Relaxed structures: ScCuS2

In ScCuS2, every Cu atom was replaced by Li or Ag. Each began in the structure of ScCuS2, and the atoms and the lattice relaxed within its symmetry.

ScCuS2 (P3m1), relaxed in r2SCAN (VASP):
{"group": "P3m1", "cell": {"a": 3.737, "c": 6.005}, "sites": [["Cu", "1b", "1/3", "2/3", 0.4016], ["S", "1b", "1/3", "2/3", 0.7777], ["S", "1c", "2/3", "1/3", 0.2614], ["Sc", "1a", 0, 0, 0.0021]]}

ScLiS2 (P3m1), relaxed in r2SCAN (VASP):
{"group": "P3m1", "cell": {"a": 3.735, "c": 6.47}, "sites": [["Li", "1b", "1/3", "2/3", 0.4206], ["S", "1b", "1/3", "2/3", 0.7899], ["S", "1c", "2/3", "1/3", 0.2356], ["Sc", "1a", 0, 0, 0.9967]]}

ScLiS2 (P3m1), relaxed in PBEsol (Quantum ESPRESSO):
{"group": "P3m1", "cell": {"a": 3.689, "c": 6.446}, "sites": [["Li", "1b", "1/3", "2/3", 0.4217], ["S", "1b", "1/3", "2/3", 0.7897], ["S", "1c", "2/3", "1/3", 0.2342], ["Sc", "1a", 0, 0, 0.9971]]}
